Tetragonal NaAgGa2Te4 from first principles

NaAgGa2Te4 was modelled from NaAgIn2Te4 (I-42m) by replacing In by Ga.

How was it computed?
Structure relaxed by PBEsol in the program GPAW. Relaxed separately: the hybrid HSE06 (VASP) and the machine-learned potential PET-OMat-S+D3(BJ).

Computing times, on virtual CPUs of a shared Intel Xeon server
Method | k-points | One run
PBEsol (GPAW) | 6×6×6 | 3.8 min on 2 CPUs
r2SCAN (VASP) | 6×6×6 | not given
PBEsol0 (VASP) | 3×3×3 | not given
HSE06 (VASP) | 3×3×3 | not given
PET-OMat-S+D3(BJ) | n/a | under 1 s on 1 CPU
One run is the wall time to compute the 8-atom cell from scratch, at fixed geometry with those k-points, plus any analysis of its bands, orbitals and charges, which differs between methods. Semilocal runs correct the energies, forces and stresses of HSE06 (VASP) for a coarse k-mesh, and a single run's time leaves them out.

Spin-orbit coupling is left out of the properties listed below, though the crystal holds Te. The HSE06 k-mesh is coarse, which can put its gap about 0.1 eV off.

Where are the atoms?
The crystal is tetragonal (I-42m). Its primitive cell in JSON:
{"lattice_angstrom": [[-3.0277, 3.0277, 6.8751], [3.0277, -3.0277, 6.8751], [3.0277, 3.0277, -6.8751]], "species": ["Na", "Ag", "Ga", "Ga", "Te", "Te", "Te", "Te"], "fractional": [[0.0, 0.0, 0.0], [0.5, 0.5, 0.0], [0.25, 0.75, 0.5], [0.75, 0.25, 0.5], [0.1255, 0.6012, 0.0], [0.3988, 0.3988, 0.5243], [0.6012, 0.1255, 0.0], [0.8745, 0.8745, 0.4757]]}

What does the calculation predict?
Property | PBEsol | HSE06 | PET-OMat-S+D3(BJ)
Band gap (eV) | 0.09 | 0.89 | n/a
Formation energy (eV/atom) | −0.324 | −0.501 | −0.316
Volume per atom (Å³) | 31.51 | 32.38 | 31.77
Bulk modulus (GPa) | 37 | n/a | 36

The PBEsol gap is so narrow that the bands may be crossed or inverted. The hybrid PBEsol0 in the program VASP disagrees on the band gap, giving 1.42 eV.

What is known of its stability?
At 0 K, PBEsol finds no imaginary vibration at the zone centre.